Relaxed structures: Ti4Pt3NiGe4

In Ti4Pt3NiGe4, every Ti atom was replaced by Zr or Hf. Each began in the structure of Ti4Pt3NiGe4, and the atoms and the lattice relaxed within its symmetry.

Ti4Pt3NiGe4 (R3m), relaxed in PBEsol:
{"group": "R3m", "cell": {"a": 4.132, "c": 40.533}, "sites": [["Ge", "3a", 0, 0, 0.1259], ["Ge", "3a", 0, 0, 0.374], ["Ge", "3a", 0, 0, 0.6222], ["Ge", "3a", 0, 0, 0.8786], ["Ni", "3a", 0, 0, 0.9377], ["Pt", "3a", 0, 0, 0.1892], ["Pt", "3a", 0, 0, 0.4374], ["Pt", "3a", 0, 0, 0.6856], ["Ti", "3a", 0, 0, 0.2525], ["Ti", "3a", 0, 0, 0.5009], ["Ti", "3a", 0, 0, 0.749], ["Ti", "3a", 0, 0, 0.9969]]}

Ti4Pt3NiGe4 (R3m), relaxed in r2SCAN+rVV10:
{"group": "R3m", "cell": {"a": 4.14, "c": 40.609}, "sites": [["Ge", "3a", 0, 0, 0.1259], ["Ge", "3a", 0, 0, 0.374], ["Ge", "3a", 0, 0, 0.6223], ["Ge", "3a", 0, 0, 0.8786], ["Ni", "3a", 0, 0, 0.9377], ["Pt", "3a", 0, 0, 0.1892], ["Pt", "3a", 0, 0, 0.4374], ["Pt", "3a", 0, 0, 0.6857], ["Ti", "3a", 0, 0, 0.2524], ["Ti", "3a", 0, 0, 0.5009], ["Ti", "3a", 0, 0, 0.749], ["Ti", "3a", 0, 0, 0.9969]]}

Zr4Pt3NiGe4 (R3m), relaxed in PBEsol:
{"group": "R3m", "cell": {"a": 4.287, "c": 41.992}, "sites": [["Ge", "3a", 0, 0, 0.1257], ["Ge", "3a", 0, 0, 0.3739], ["Ge", "3a", 0, 0, 0.6228], ["Ge", "3a", 0, 0, 0.8781], ["Ni", "3a", 0, 0, 0.9372], ["Pt", "3a", 0, 0, 0.1892], ["Pt", "3a", 0, 0, 0.4376], ["Pt", "3a", 0, 0, 0.6859], ["Zr", "3a", 0, 0, 0.2524], ["Zr", "3a", 0, 0, 0.501], ["Zr", "3a", 0, 0, 0.7492], ["Zr", "3a", 0, 0, 0.9969]]}

Zr4Pt3NiGe4 (R3m), relaxed in r2SCAN+rVV10:
{"group": "R3m", "cell": {"a": 4.3, "c": 42.126}, "sites": [["Ge", "3a", 0, 0, 0.1257], ["Ge", "3a", 0, 0, 0.3739], ["Ge", "3a", 0, 0, 0.6228], ["Ge", "3a", 0, 0, 0.8781], ["Ni", "3a", 0, 0, 0.9372], ["Pt", "3a", 0, 0, 0.1892], ["Pt", "3a", 0, 0, 0.4376], ["Pt", "3a", 0, 0, 0.6859], ["Zr", "3a", 0, 0, 0.2524], ["Zr", "3a", 0, 0, 0.501], ["Zr", "3a", 0, 0, 0.7492], ["Zr", "3a", 0, 0, 0.997]]}

Hf4Pt3NiGe4 (R3m), relaxed in PBEsol:
{"group": "R3m", "cell": {"a": 4.269, "c": 41.821}, "sites": [["Ge", "3a", 0, 0, 0.1218], ["Ge", "3a", 0, 0, 0.3774], ["Ge", "3a", 0, 0, 0.626], ["Ge", "3a", 0, 0, 0.8742], ["Hf", "3a", 0, 0, 0.003], ["Hf", "3a", 0, 0, 0.2508], ["Hf", "3a", 0, 0, 0.499], ["Hf", "3a", 0, 0, 0.7476], ["Ni", "3a", 0, 0, 0.0628], ["Pt", "3a", 0, 0, 0.3141], ["Pt", "3a", 0, 0, 0.5624], ["Pt", "3a", 0, 0, 0.8107]]}

Hf4Pt3NiGe4 (R3m), relaxed in r2SCAN+rVV10:
{"group": "R3m", "cell": {"a": 4.276, "c": 41.889}, "sites": [["Ge", "3a", 0, 0, 0.1258], ["Ge", "3a", 0, 0, 0.374], ["Ge", "3a", 0, 0, 0.6226], ["Ge", "3a", 0, 0, 0.8782], ["Hf", "3a", 0, 0, 0.2523], ["Hf", "3a", 0, 0, 0.501], ["Hf", "3a", 0, 0, 0.7492], ["Hf", "3a", 0, 0, 0.997], ["Ni", "3a", 0, 0, 0.9372], ["Pt", "3a", 0, 0, 0.1892], ["Pt", "3a", 0, 0, 0.4376], ["Pt", "3a", 0, 0, 0.6859]]}

Zr4Pt3NiGe4 (R3m), held on the lattice of Ti4Pt3NiGe4, relaxed in r2SCAN:
{"group": "R3m", "cell": {"a": 4.152, "c": 40.721}, "sites": [["Ge", "3a", 0, 0, 0.1216], ["Ge", "3a", 0, 0, 0.3775], ["Ge", "3a", 0, 0, 0.6262], ["Ge", "3a", 0, 0, 0.8741], ["Ni", "3a", 0, 0, 0.0628], ["Pt", "3a", 0, 0, 0.3143], ["Pt", "3a", 0, 0, 0.5624], ["Pt", "3a", 0, 0, 0.8105], ["Zr", "3a", 0, 0, 0.0036], ["Zr", "3a", 0, 0, 0.251], ["Zr", "3a", 0, 0, 0.499], ["Zr", "3a", 0, 0, 0.7471]]}

Zr4Pt3NiGe4 (R3m), held on the lattice of Ti4Pt3NiGe4, relaxed in PBEsol:
{"group": "R3m", "cell": {"a": 4.132, "c": 40.533}, "sites": [["Ge", "3a", 0, 0, 0.126], ["Ge", "3a", 0, 0, 0.3739], ["Ge", "3a", 0, 0, 0.6225], ["Ge", "3a", 0, 0, 0.8784], ["Ni", "3a", 0, 0, 0.9372], ["Pt", "3a", 0, 0, 0.1896], ["Pt", "3a", 0, 0, 0.4376], ["Pt", "3a", 0, 0, 0.6857], ["Zr", "3a", 0, 0, 0.253], ["Zr", "3a", 0, 0, 0.501], ["Zr", "3a", 0, 0, 0.749], ["Zr", "3a", 0, 0, 0.9964]]}

Zr4Pt3NiGe4 (R3m), held on the lattice of Ti4Pt3NiGe4, relaxed in r2SCAN+rVV10:
{"group": "R3m", "cell": {"a": 4.14, "c": 40.609}, "sites": [["Ge", "3a", 0, 0, 0.1216], ["Ge", "3a", 0, 0, 0.3775], ["Ge", "3a", 0, 0, 0.6262], ["Ge", "3a", 0, 0, 0.8741], ["Ni", "3a", 0, 0, 0.0628], ["Pt", "3a", 0, 0, 0.3143], ["Pt", "3a", 0, 0, 0.5624], ["Pt", "3a", 0, 0, 0.8105], ["Zr", "3a", 0, 0, 0.0036], ["Zr", "3a", 0, 0, 0.251], ["Zr", "3a", 0, 0, 0.499], ["Zr", "3a", 0, 0, 0.7471]]}
